SrY2Cl8 (P4/mmm)

This crystal was modelled from SrY2F8 (P4/mmm) by replacing F by Cl.

Structure relaxed by r2SCAN in the program VASP. Relaxed separately: the hybrid HSE06 (VASP), PBEsol (VASP) and the machine-learned potential SevenNet-l3i5.

Computing times, on virtual CPUs of a shared Intel Xeon server
Method | k-points | One run
r2SCAN (VASP) | 4×4×4 | not given
r2SCAN (GPAW) | 4×4×4 | 4.1 min on 6 CPUs
PBEsol (VASP) | 4×4×4 | not given
MS2 (GPAW) | 4×4×4 | 3.9 min on 6 CPUs
mBEEF (VASP) | 4×4×4 | not given
DD-r2SCANH (VASP) | 2×2×2 | not given
HSE06 (VASP) | 3×3×3 | not given
SevenNet-l3i5 | n/a | under 1 s on 1 CPU
One run is the wall time to compute the 11-atom cell from scratch, at fixed geometry with those k-points, plus any analysis of its bands, orbitals and charges, which differs between methods. One run of DD-r2SCANH (VASP) leaves out the run for its permittivity. Semilocal runs correct the energies, forces and stresses of HSE06 (VASP) for a coarse k-mesh, and a single run's time leaves them out.

A machine-learned potential finds that this structure, once disturbed, distorts and gains at least 56 meV per atom. The HSE06 k-mesh is coarse, which can put its gap about 0.1 eV off.

The crystal is tetragonal (P4/mmm). Its primitive cell in extended XYZ format, in Å:
11
Lattice="6.573 0 0 0 6.573 0 0 0 6.891" pbc="T T T"
Cl 1.652 1.652 1.857
Cl 4.921 4.921 5.034
Cl 4.921 1.652 1.857
Cl 1.652 4.921 5.034
Cl 4.921 4.921 1.857
Cl 1.652 1.652 5.034
Cl 1.652 4.921 1.857
Cl 4.921 1.652 5.034
Sr 0 0 0
Y 0 3.286 3.446
Y 3.286 0 3.446

Sr has 8 Cl at 2.98 Å; Y has 8 Cl at 2.81 Å.

Property | Method and value
Band gap (eV) | r2SCAN gives 3.73, HSE06 gives 4.62, PBEsol gives 3.13
Formation energy (eV/atom) | r2SCAN gives −2.578, HSE06 gives −2.422, PBEsol gives −2.317, SevenNet-l3i5 gives −2.292
Volume per atom (Å³) | r2SCAN gives 27.07, HSE06 gives 27.16, PBEsol gives 26.19, SevenNet-l3i5 gives 27.71
Bulk modulus (GPa) | r2SCAN gives 39, PBEsol gives 39, SevenNet-l3i5 gives 36
Harmonic-mean electron mass (m_e) | r2SCAN gives 1.035, HSE06 gives 0.933
Harmonic-mean hole mass (m_e) | r2SCAN gives 1.12, HSE06 gives 1.08

In r2SCAN the gap is direct; the valence edge is mainly Cl p; the conduction edge is mainly Y d. The hybrid DD-r2SCANH in the program VASP disagrees on the band gap, giving 6.01 eV.

At 0 K, PBEsol finds it unstable, with imaginary vibration at the zone centre (down to 51i cm⁻¹).